Relaxed structures: Pb2SeTe

In Pb2SeTe, every Pb atom was replaced by Sr or Ba. Each began in the structure of Pb2SeTe, and the atoms and the lattice relaxed within its symmetry.

Sr2SeTe (R-3m), relaxed in LDA (Quantum ESPRESSO):
{"group": "R-3m", "cell": {"a": 4.464, "c": 21.962}, "sites": [["Se", "3b", 0, 0, 0.5], ["Sr", "6c", 0, 0, 0.2448], ["Te", "3a", 0, 0, 0]]}

Ba2SeTe (R-3m), relaxed in LDA (Quantum ESPRESSO):
{"group": "R-3m", "cell": {"a": 4.717, "c": 23.201}, "sites": [["Ba", "6c", 0, 0, 0.245], ["Se", "3b", 0, 0, 0.5], ["Te", "3a", 0, 0, 0]]}

Ba2SeTe (R-3m), held on the lattice of Pb2SeTe, relaxed in PBEsol (VASP):
{"group": "R-3m", "cell": {"a": 4.434, "c": 21.707}, "sites": [["Ba", "6c", 0, 0, 0.2444], ["Se", "3b", 0, 0, 0.5], ["Te", "3a", 0, 0, 0]]}

Ba2SeTe (R-3m), held on the lattice of Pb2SeTe, relaxed in LDA (Quantum ESPRESSO):
{"group": "R-3m", "cell": {"a": 4.388, "c": 21.469}, "sites": [["Ba", "6c", 0, 0, 0.2444], ["Se", "3b", 0, 0, 0.5], ["Te", "3a", 0, 0, 0]]}
